Orthorhombic TaRh from first principles

This crystal was built from TaIr (Cmcm) by replacing Ir by Rh.

Method
The DFT code relaxed the cell in r2SCAN, with the DFT code's soft PAW datasets, plane waves to 500 eV, Gaussian smearing of 0.1 eV. A copy was also relaxed with the hybrid HSE06.

Computing times, on virtual CPUs of a shared AMD EPYC server
Method | k-points | One run
r2SCAN | 13×13×8 | 48 s on 1 CPU
r2SCAN+rVV10 | 13×13×8 | 40 s on 1 CPU
HSE06 | 11×11×7 | 38 s on 6 CPUs
PBEsol+DMFT (w2dynamics) | 14×10×14 | not given
One run is the wall time to compute the 4-atom cell from scratch, at fixed geometry with those k-points, plus any analysis of its bands, orbitals and charges, which differs between methods. DMFT's k-points and times are for primitive cells, which can have fewer atoms, and one run covers its bands and all the iterations of its loop.

The plasma energy is the unscreened one, from the bands' slopes on the Fermi surface, which was sampled on a fine grid of its own, and not on the k-mesh. It is not the plasmon's energy, which is shifted by transitions between bands. Among metals that have been measured, Drude fits to optical data mostly come within 10% of such values for simple and noble metals. They are up to about 40% lower for transition metals and their compounds, and lower still for strongly correlated ones. The mean over directions is a root mean square. Spin-orbit coupling can matter with Ta: in tests on metals with 5d elements, it lowered the plasma energy by 5% typically and 17% at most. The product ρλ of resistivity and mean free path follows from the Fermi surface alone, which was sampled on a fine grid of its own, and not on the k-mesh. It assumes one mean free path λ for all electrons, and gives neither ρ nor λ by itself. The smaller it is, the less resistivity a thin film's or wire's surfaces add. As a guide to real films it is rough: among metals that have been measured, fits to resistivity against thickness match it for some, and are larger for most, at times tenfold. The mean over directions is a harmonic one. Spin-orbit coupling can matter with Ta: in tests on W and Pt, it raised ρλ by 10 to 25%. HSE06 tends to make a metal's bands too wide and its moments too large, so a GGA is often nearer to measurement.

Properties
Formation energy (eV/atom): r2SCAN gives −0.481, HSE06 gives −0.631
Volume per atom (Å³): r2SCAN gives 16.03, HSE06 gives 15.96
Drude plasma energy (mean over directions), in eV: r2SCAN gives 4.46
Resistivity times mean free path, ρλ (mean over directions), in 10⁻¹⁶ Ω m²: r2SCAN gives 11.7

It has no band gap in r2SCAN, and the states at the Fermi level are mainly Ta d and Rh d. It has none in HSE06 either. Dynamical mean-field theory (PBEsol+DMFT in w2dynamics; U = 4.5 eV and J = 0.67 eV on Rh d) describes the paramagnet at 600 K. Such results depend on U and J. The paramagnet is a Fermi liquid. It has a mass enhancement of 1.0 and no large unscreened d moment.

Stability
At 0 K, PBEsol in a DFT program finds an imaginary vibration in a supercell of 300 atoms, which may only come from too few k-points, though HSE06 finds no imaginary vibration at the zone centre.

Structure
{"space_group": "Cmcm (No. 63)", "abc_angstrom": [2.899, 9.979, 4.433], "angles": [90, 90, 90], "sites": [["Ta", "4c", 0, 0.1489, 0.75], ["Rh", "4c", 0, 0.5914, 0.25]]}